Relaxed structures: Si3Ge5

Biaxial strain was applied to Si3Ge5 in the (0001) plane. Positive strain is tensile. Indices refer to the conventional cell of the ordered crystal (R3m). On the cubic axes of the simpler crystal in which Ge and Si aren't told apart, (0001) is of the type {111}. The atoms and the rest of the lattice relaxed, so that the only stress is the imposed one.

Si3Ge5 (R3m), relaxed in HSE06 (VASP):
{"group": "R3m", "cell": {"a": 3.947, "c": 38.641}, "sites": [["Ge", "3a", 0, 0, 0.002], ["Ge", "3a", 0, 0, 0.25], ["Ge", "3a", 0, 0, 0.3134], ["Ge", "3a", 0, 0, 0.4979], ["Ge", "3a", 0, 0, 0.5616], ["Si", "3a", 0, 0, 0.0642], ["Si", "3a", 0, 0, 0.75], ["Si", "3a", 0, 0, 0.8109]]}

Si3Ge5 (R3m), -1.5% biaxial strain in the (0001) plane, relaxed in HSE06 (VASP):
{"group": "R3m", "cell": {"a": 3.888, "c": 38.856}, "sites": [["Ge", "3a", 0, 0, 0.4387], ["Ge", "3a", 0, 0, 0.5018], ["Ge", "3a", 0, 0, 0.6868], ["Ge", "3a", 0, 0, 0.7498], ["Ge", "3a", 0, 0, 0.9978], ["Si", "3a", 0, 0, 0.1893], ["Si", "3a", 0, 0, 0.2498], ["Si", "3a", 0, 0, 0.936]]}

Si3Ge5 (R3m), -1.5% biaxial strain in the (0001) plane, relaxed in PBEsol (VASP):
{"group": "R3m", "cell": {"a": 3.884, "c": 38.835}, "sites": [["Ge", "3a", 0, 0, 0.0022], ["Ge", "3a", 0, 0, 0.2502], ["Ge", "3a", 0, 0, 0.3131], ["Ge", "3a", 0, 0, 0.4982], ["Ge", "3a", 0, 0, 0.5613], ["Si", "3a", 0, 0, 0.0639], ["Si", "3a", 0, 0, 0.7502], ["Si", "3a", 0, 0, 0.8108]]}

Si3Ge5 (R3m), -1.5% biaxial strain in the (0001) plane, relaxed in r2SCAN (VASP):
{"group": "R3m", "cell": {"a": 3.887, "c": 38.84}, "sites": [["Ge", "3a", 0, 0, 0.4387], ["Ge", "3a", 0, 0, 0.5018], ["Ge", "3a", 0, 0, 0.6869], ["Ge", "3a", 0, 0, 0.7498], ["Ge", "3a", 0, 0, 0.9978], ["Si", "3a", 0, 0, 0.1892], ["Si", "3a", 0, 0, 0.2498], ["Si", "3a", 0, 0, 0.9361]]}

Si3Ge5 (R3m), +1.5% biaxial strain in the (0001) plane, relaxed in HSE06 (VASP):
{"group": "R3m", "cell": {"a": 4.006, "c": 38.446}, "sites": [["Ge", "3a", 0, 0, 0.0017], ["Ge", "3a", 0, 0, 0.2498], ["Ge", "3a", 0, 0, 0.3137], ["Ge", "3a", 0, 0, 0.4977], ["Ge", "3a", 0, 0, 0.5618], ["Si", "3a", 0, 0, 0.0644], ["Si", "3a", 0, 0, 0.7498], ["Si", "3a", 0, 0, 0.8111]]}

Si3Ge5 (R3m), +1.5% biaxial strain in the (0001) plane, relaxed in PBEsol (VASP):
{"group": "R3m", "cell": {"a": 4.003, "c": 38.377}, "sites": [["Ge", "3a", 0, 0, 0.0017], ["Ge", "3a", 0, 0, 0.2498], ["Ge", "3a", 0, 0, 0.3137], ["Ge", "3a", 0, 0, 0.4977], ["Ge", "3a", 0, 0, 0.5618], ["Si", "3a", 0, 0, 0.0644], ["Si", "3a", 0, 0, 0.7498], ["Si", "3a", 0, 0, 0.8111]]}

Si3Ge5 (R3m), +1.5% biaxial strain in the (0001) plane, relaxed in r2SCAN (VASP):
{"group": "R3m", "cell": {"a": 4.005, "c": 38.445}, "sites": [["Ge", "3a", 0, 0, 0.4382], ["Ge", "3a", 0, 0, 0.5022], ["Ge", "3a", 0, 0, 0.6864], ["Ge", "3a", 0, 0, 0.7502], ["Ge", "3a", 0, 0, 0.9983], ["Si", "3a", 0, 0, 0.1889], ["Si", "3a", 0, 0, 0.2502], ["Si", "3a", 0, 0, 0.9357]]}

Si3Ge5 (R3m), +3% biaxial strain in the (0001) plane, relaxed in HSE06 (VASP):
{"group": "R3m", "cell": {"a": 4.066, "c": 38.284}, "sites": [["Ge", "3a", 0, 0, 0.438], ["Ge", "3a", 0, 0, 0.5024], ["Ge", "3a", 0, 0, 0.6861], ["Ge", "3a", 0, 0, 0.7504], ["Ge", "3a", 0, 0, 0.9984], ["Si", "3a", 0, 0, 0.1888], ["Si", "3a", 0, 0, 0.2503], ["Si", "3a", 0, 0, 0.9355]]}

Si3Ge5 (R3m), +3% biaxial strain in the (0001) plane, relaxed in PBEsol (VASP):
{"group": "R3m", "cell": {"a": 4.062, "c": 38.16}, "sites": [["Ge", "3a", 0, 0, 0.0015], ["Ge", "3a", 0, 0, 0.2496], ["Ge", "3a", 0, 0, 0.3139], ["Ge", "3a", 0, 0, 0.4975], ["Ge", "3a", 0, 0, 0.562], ["Si", "3a", 0, 0, 0.0646], ["Si", "3a", 0, 0, 0.7496], ["Si", "3a", 0, 0, 0.8113]]}

Si3Ge5 (R3m), +3% biaxial strain in the (0001) plane, relaxed in r2SCAN (VASP):
{"group": "R3m", "cell": {"a": 4.064, "c": 38.264}, "sites": [["Ge", "3a", 0, 0, 0.438], ["Ge", "3a", 0, 0, 0.5024], ["Ge", "3a", 0, 0, 0.6862], ["Ge", "3a", 0, 0, 0.7504], ["Ge", "3a", 0, 0, 0.9985], ["Si", "3a", 0, 0, 0.1887], ["Si", "3a", 0, 0, 0.2503], ["Si", "3a", 0, 0, 0.9355]]}

Si3Ge5 (R3m), +3% biaxial strain in the (0001) plane, other dimensions held, relaxed in HSE06 (VASP):
{"group": "R3m", "cell": {"a": 4.066, "c": 38.639}, "sites": [["Ge", "3a", 0, 0, 0.4381], ["Ge", "3a", 0, 0, 0.5023], ["Ge", "3a", 0, 0, 0.6862], ["Ge", "3a", 0, 0, 0.7503], ["Ge", "3a", 0, 0, 0.9983], ["Si", "3a", 0, 0, 0.1889], ["Si", "3a", 0, 0, 0.2502], ["Si", "3a", 0, 0, 0.9356]]}

Si3Ge5 (R3m), +3% biaxial strain in the (0001) plane, other dimensions held, relaxed in PBEsol (VASP):
{"group": "R3m", "cell": {"a": 4.062, "c": 38.598}, "sites": [["Ge", "3a", 0, 0, 0.0017], ["Ge", "3a", 0, 0, 0.2497], ["Ge", "3a", 0, 0, 0.3138], ["Ge", "3a", 0, 0, 0.4976], ["Ge", "3a", 0, 0, 0.5619], ["Si", "3a", 0, 0, 0.0645], ["Si", "3a", 0, 0, 0.7498], ["Si", "3a", 0, 0, 0.8112]]}

Si3Ge5 (R3m), +3% biaxial strain in the (0001) plane, other dimensions held, relaxed in r2SCAN (VASP):
{"group": "R3m", "cell": {"a": 4.064, "c": 38.642}, "sites": [["Ge", "3a", 0, 0, 0.4381], ["Ge", "3a", 0, 0, 0.5023], ["Ge", "3a", 0, 0, 0.6863], ["Ge", "3a", 0, 0, 0.7503], ["Ge", "3a", 0, 0, 0.9983], ["Si", "3a", 0, 0, 0.1889], ["Si", "3a", 0, 0, 0.2502], ["Si", "3a", 0, 0, 0.9356]]}
